Relaxed structures: CaMg2PBi

Films of CaMg2PBi with (11-20) faces were cut to different thicknesses. Each has the bulk's composition, and bare surfaces. Indices refer to the conventional cell of the ordered crystal (P3m1). The in-plane lattice was held at the bulk's, and all atoms relaxed.

CaMg2PBi (P3m1), relaxed in HSE06:
{"group": "P3m1", "cell": {"a": 4.489, "c": 7.339}, "sites": [["Bi", "1c", "2/3", "1/3", 0.7373], ["Ca", "1a", 0, 0, 0.9983], ["Mg", "1b", "1/3", "2/3", 0.5875], ["Mg", "1c", "2/3", "1/3", 0.329], ["P", "1b", "1/3", "2/3", 0.2324]]}

The (11-20) surface of CaMg2PBi (P3m1), 4.5 Å film, relaxed in HSE06:
10
Lattice="7.3389 0 0 0 7.775 0 0 0 15.2353" pbc="T T F"
Bi 1.967 6.477 5.975
Mg 4.855 6.713 6.501
P 5.604 1.353 6.848
Ca 0.051 3.7 6.874
Mg 3.049 1.194 7.009
Mg 3.049 5.081 8.226
P 5.604 5.241 8.387
Ca 0.051 7.588 8.361
Mg 4.855 2.825 8.734
Bi 1.967 2.59 9.261

The (11-20) surface of CaMg2PBi (P3m1), 4.5 Å film, relaxed in PBEsol:
10
Lattice="7.2523 0 0 0 7.7433 0 0 0 15.2353" pbc="T T F"
Bi 1.912 6.442 5.975
Mg 4.818 6.676 6.479
P 5.558 1.355 6.84
Ca 0.051 3.693 6.871
Mg 3.003 1.193 7.002
Mg 3.003 5.064 8.234
P 5.558 5.226 8.395
Ca 0.051 7.565 8.365
Mg 4.818 2.804 8.757
Bi 1.912 2.571 9.26

The (11-20) surface of CaMg2PBi (P3m1), 4.5 Å film, relaxed in r2SCAN:
10
Lattice="7.3431 0 0 0 7.7715 0 0 0 15.2353" pbc="T T F"
Bi 1.965 6.468 5.991
Mg 4.857 6.708 6.502
P 5.607 1.352 6.847
Ca 0.051 3.704 6.872
Mg 3.054 1.196 6.993
Mg 3.054 5.082 8.242
P 5.607 5.238 8.388
Ca 0.051 7.59 8.364
Mg 4.857 2.823 8.733
Bi 1.965 2.583 9.244

The (11-20) surface of CaMg2PBi (P3m1), 6.7 Å film, relaxed in HSE06:
15
Lattice="7.3389 0 0 0 7.775 0 0 0 17.4706" pbc="T T F"
Bi 2.065 6.339 6.086
Mg 3.1 1.196 6.505
P 5.627 1.349 6.614
Ca 7.237 3.789 6.704
Mg 4.869 6.717 6.8
Mg 4.886 2.507 8.735
Bi 1.949 2.626 8.735
P 5.646 5.165 8.735
Mg 2.868 5.35 8.735
Ca 0.11 7.773 8.735
Mg 4.869 6.717 10.67
Ca 7.237 3.789 10.767
P 5.627 1.349 10.857
Mg 3.1 1.196 10.966
Bi 2.065 6.339 11.385

The (11-20) surface of CaMg2PBi (P3m1), 6.7 Å film, relaxed in PBEsol:
15
Lattice="7.2523 0 0 0 7.7433 0 0 0 17.4706" pbc="T T F"
Bi 2.003 6.311 6.09
Mg 3.061 1.199 6.501
P 5.595 1.341 6.616
Ca 7.147 3.779 6.705
Mg 4.828 6.674 6.779
Ca 0.095 0.001 8.735
Mg 4.841 2.501 8.735
Bi 1.904 2.616 8.735
P 5.596 5.139 8.735
Mg 2.828 5.339 8.735
Mg 4.828 6.674 10.692
Ca 7.147 3.779 10.765
P 5.595 1.341 10.855
Mg 3.061 1.199 10.969
Bi 2.003 6.311 11.38

The (11-20) surface of CaMg2PBi (P3m1), 6.7 Å film, relaxed in r2SCAN:
15
Lattice="7.3431 0 0 0 7.7715 0 0 0 17.4706" pbc="T T F"
Bi 2.06 6.336 6.096
Mg 3.106 1.198 6.501
P 5.631 1.349 6.623
Ca 7.246 3.788 6.701
Mg 4.872 6.71 6.789
Ca 0.104 0.002 8.735
Mg 4.883 2.518 8.735
Bi 1.947 2.618 8.735
P 5.648 5.166 8.735
Mg 2.88 5.336 8.735
Mg 4.872 6.71 10.681
P 5.631 1.349 10.848
Ca 7.246 3.788 10.77
Mg 3.106 1.198 10.97
Bi 2.06 6.336 11.375

The (11-20) surface of CaMg2PBi (P3m1), 8.9 Å film, relaxed in HSE06:
20
Lattice="7.3389 0 0 0 7.775 0 0 0 19.7059" pbc="T T F"
Bi 2.043 6.385 5.967
Mg 3.086 1.211 6.637
Mg 4.866 6.713 6.689
P 5.606 1.363 6.761
Ca 7.263 3.781 6.774
Mg 2.963 5.22 8.459
Ca 0.091 7.734 8.533
P 5.621 5.189 8.637
Bi 1.936 2.592 8.816
Mg 4.914 2.574 8.895
Mg 4.914 6.462 10.811
Bi 1.936 6.48 10.89
P 5.621 1.301 11.069
Mg 2.963 1.332 11.247
Ca 0.091 3.847 11.172
P 5.606 5.25 12.945
Ca 7.263 7.669 12.932
Mg 4.866 2.826 13.017
Mg 3.086 5.099 13.069
Bi 2.043 2.497 13.738

The (11-20) surface of CaMg2PBi (P3m1), 8.9 Å film, relaxed in PBEsol:
20
Lattice="7.2523 0 0 0 7.7433 0 0 0 19.7059" pbc="T T F"
Bi 1.985 6.352 5.98
Mg 3.039 1.208 6.643
Mg 4.833 6.672 6.67
P 5.563 1.361 6.765
Ca 7.181 3.77 6.78
Mg 2.928 5.201 8.462
P 5.585 5.165 8.647
Ca 0.073 7.709 8.556
Bi 1.886 2.579 8.827
Mg 4.863 2.57 8.9
Mg 4.863 6.442 10.806
Bi 1.886 6.45 10.879
P 5.585 1.294 11.059
Ca 0.073 3.838 11.15
Mg 2.928 1.33 11.244
P 5.563 5.232 12.941
Ca 7.181 7.642 12.926
Mg 4.833 2.8 13.036
Mg 3.039 5.08 13.063
Bi 1.985 2.48 13.726

The (11-20) surface of CaMg2PBi (P3m1), 8.9 Å film, relaxed in r2SCAN:
20
Lattice="7.3431 0 0 0 7.7715 0 0 0 19.7059" pbc="T T F"
Bi 2.04 6.38 5.987
Mg 3.093 1.215 6.624
Mg 4.869 6.706 6.69
P 5.611 1.359 6.765
Ca 7.269 3.781 6.771
Mg 2.967 5.215 8.474
Ca 0.091 7.735 8.543
P 5.625 5.186 8.643
Bi 1.936 2.588 8.806
Mg 4.912 2.577 8.89
Mg 4.912 6.463 10.815
Bi 1.936 6.474 10.9
P 5.625 1.3 11.063
Mg 2.967 1.33 11.232
Ca 0.091 3.849 11.163
P 5.611 5.245 12.941
Ca 7.269 7.667 12.935
Mg 4.869 2.82 13.016
Mg 3.093 5.1 13.082
Bi 2.04 2.494 13.719
